Monoclinic TaNb5C3Te6 from first principles

This crystal was derived from Nb2CSe2 (P-3m1) by relaxing it anew from a structure of space group C2/m, then replacing 16.7% of the Nb by Ta in an ordered pattern, then replacing Se by Te.

How was it computed?
Structure relaxed by r2SCAN+D3(BJ) in a DFT program. Relaxed separately: the hybrid HSE06+D3(BJ).

Computing times, on virtual CPUs of a shared AMD EPYC server
Method | k-points | One run
r2SCAN+D3(BJ) | 6×6×3 | 3.1 min on 1 CPU
r2SCAN | 6×6×3 | 1.9 min on 1 CPU
HSE03 | 6×6×3 | 2.3 min on 8 CPUs
HSE06+D3(BJ) | 6×6×3 | 3.8 min on 8 CPUs
One run is the wall time to compute the 15-atom cell from scratch, at fixed geometry with those k-points, plus any analysis of its bands, orbitals and charges, which differs between methods.

The formation energy's elemental references include diamond-cubic C. HSE06+D3(BJ): In tests on layered crystals, this functional made a layer's own lattice about 1% too small, and put the layers about 3% too close. HSE06+D3(BJ) tends to make a metal's bands too wide and its moments too large, so a GGA is often nearer to measurement. The density of states is a broadened average over interpolated bands, and can be 20% or more from the value at the Fermi level itself.

What does the calculation predict?
Formation energy (eV/atom): r2SCAN+D3(BJ) gives −0.610, HSE06+D3(BJ) gives −0.653
Volume per atom (Å³): r2SCAN+D3(BJ) gives 20.00, HSE06+D3(BJ) gives 18.50
Bulk modulus (GPa): r2SCAN+D3(BJ) gives 60
Density of states within 0.4 eV of E_F (states/eV per atom): r2SCAN+D3(BJ) gives 0.29, HSE06+D3(BJ) gives 0.22

It has no band gap in r2SCAN+D3(BJ), and the states at the Fermi level are mainly Nb d and Te p. It has none in HSE03 or HSE06+D3(BJ) either.

What is known of its stability?
At 0 K, rVV10 in a DFT program finds no imaginary vibration at the zone centre.

Where are the atoms?
The crystal is monoclinic (Cm). Its primitive cell in extended XYZ format, in Å:
15
Lattice="-2.9429 5.1147 0.2491 -2.9422 -5.1143 0.2498 -0.1422 -1.705 9.981" pbc="T T T"
C -0.155 -1.685 9.971
C -3.097 -3.429 10.221
C -3.063 0 10.218
Te -3.658 0.001 3.46
Te -3.658 3.41 3.46
Te -3.659 -3.409 3.449
Te -2.371 -5.115 7.031
Te -2.367 -1.703 7.03
Te -2.367 1.702 7.03
Ta -1.217 0 8.964
Nb -4.16 -1.705 9.205
Nb -4.159 1.705 9.205
Nb -1.876 -0.014 1.277
Nb -4.819 -1.69 1.526
Nb -4.793 1.705 1.524